Relaxed structures: MgCoO2

Biaxial strain was applied to MgCoO2 in the (100) plane. Positive strain is tensile. Indices refer to the conventional cell of the ordered crystal (Cm). On the hexagonal axes of the simpler crystal in which Mg and Co aren't told apart, (100) is of the type {10-10}. The atoms and the rest of the lattice relaxed, so that the only stress is the imposed one.

MgCoO2 (Cm), spin-polarized, relaxed in PBE (VASP):
{"group": "Cm", "cell": {"a": 5.655, "b": 3.274, "c": 5.155, "beta": 90.13}, "sites": [["Co", "2a", 0.4975, 0.5, 0.4983], ["Mg", "2a", 0.1668, 0.5, 0.992], ["O", "2a", 0.0005, 0, 0.8875], ["O", "2a", 0.1686, 0.5, 0.3829]]}

MgCoO2 (Cm), -1% biaxial strain in the (100) plane, spin-polarized, relaxed in PBE (VASP):
{"group": "Cm", "cell": {"a": 5.716, "b": 3.242, "c": 5.103, "beta": 90.15}, "sites": [["Co", "2a", 0.0031, 0, 0.5032], ["Mg", "2a", 0.3325, 0, 0.0091], ["O", "2a", 0.0019, 0, 0.1112], ["O", "2a", 0.3293, 0, 0.6158]]}

MgCoO2 (Cm), -0.5% biaxial strain in the (100) plane, spin-polarized, relaxed in PBE (VASP):
{"group": "Cm", "cell": {"a": 5.686, "b": 3.258, "c": 5.129, "beta": 90.12}, "sites": [["Co", "2a", 0.0029, 0, 0.5025], ["Mg", "2a", 0.3327, 0, 0.0085], ["O", "2a", 0.0006, 0, 0.1119], ["O", "2a", 0.3304, 0, 0.6165]]}

MgCoO2 (Cm), +0.5% biaxial strain in the (100) plane, spin-polarized, relaxed in PBE (VASP):
{"group": "Cm", "cell": {"a": 5.625, "b": 3.291, "c": 5.181, "beta": 90.12}, "sites": [["Co", "2a", 0.0023, 0, 0.501], ["Mg", "2a", 0.3336, 0, 0.0074], ["O", "2a", 0.3325, 0, 0.6178], ["O", "2a", 0.4983, 0.5, 0.1132]]}

MgCoO2 (Cm), +1% biaxial strain in the (100) plane, spin-polarized, relaxed in PBE (VASP):
{"group": "Cm", "cell": {"a": 5.595, "b": 3.307, "c": 5.206, "beta": 90.12}, "sites": [["Co", "2a", 0.002, 0, 0.5003], ["Mg", "2a", 0.334, 0, 0.007], ["O", "2a", 0.3336, 0, 0.6183], ["O", "2a", 0.4971, 0.5, 0.1138]]}

MgCoO2 (Cm), +1% biaxial strain in the (100) plane, other dimensions held, spin-polarized, relaxed in PBE (VASP):
{"group": "Cm", "cell": {"a": 5.655, "b": 3.307, "c": 5.206, "beta": 90.13}, "sites": [["Co", "2a", 0.0023, 0, 0.5009], ["Mg", "2a", 0.3336, 0, 0.0074], ["O", "2a", 0.3324, 0, 0.6176], ["O", "2a", 0.4984, 0.5, 0.1134]]}
